Computed properties of MgReS4 (Cmmm)

MgReS4 was built from CoReO4 (Cmmm) by replacing O by S, then replacing Co by Mg.

Structure relaxed by r2SCAN in the program VASP. Also run on that structure: PBEsol+SOC (VASP). Relaxed separately: PBEsol (VASP).

Computing times, on virtual CPUs of a shared Intel Xeon server
Method | k-points | One run
r2SCAN (VASP) | 7×7×10 | not given
r2SCAN (GPAW) | 7×7×10 | 9.4 min on 8 CPUs
PBEsol (VASP) | 7×7×10 | not given
PBEsol+SOC (VASP) | 7×7×10 | not given
MGGAC (VASP) | 7×7×10 | not given
TPSS (VASP) | 7×7×10 | not given
One run is the wall time to compute the 6-atom cell from scratch, at fixed geometry with those k-points, plus any analysis of its bands, orbitals and charges, which differs between methods.

A machine-learned potential finds that this structure, once disturbed, distorts and gains at least 124 meV per atom. r2SCAN tends to overstate a metal's moments. The formation energy's elemental references include the S8 molecule. The density of states is a broadened average over interpolated bands, and can be 20% or more from the value at the Fermi level itself. Bulk MgReS4 was computed with parallel spins. At its relaxed geometry under PBEsol, the lower of two antiparallel starts ends within 15 meV per magnetic atom, so the true order is left open. That test may not hold for r2SCAN, which finds much larger moments.

The crystal is orthorhombic (Cmmm). Its primitive cell in extended XYZ format, in Å:
6
Lattice="4.043 -4.2031 0 4.043 4.2031 0 0 0 3.5599" pbc="T T T"
S 1.737 0 1.78
S 6.349 0 1.78
S 4.043 -1.588 0
S 4.043 1.588 0
Mg 0 0 0
Re 4.043 0 1.78

Property | Method and value
Formation energy (eV/atom) | r2SCAN gives −0.478, PBEsol gives −0.376
Spin moment per atom (μB) | r2SCAN gives 0.15, PBEsol gives 0.12, PBEsol+SOC gives 0.11
Volume per atom (Å³) | r2SCAN gives 20.16, PBEsol gives 19.70
Density of states at E_F (states/eV per atom) | r2SCAN gives 0.35, PBEsol gives 0.57, PBEsol+SOC gives 0.63

It has no band gap in r2SCAN, and the states at the Fermi level are mainly S p and Re d. In GPAW, r2SCAN gives a formation energy of −0.521 eV/atom.

At 0 K, the machine-learned potential PET-OMat-S finds it unstable, with imaginary vibration at the zone centre (down to 81i cm⁻¹).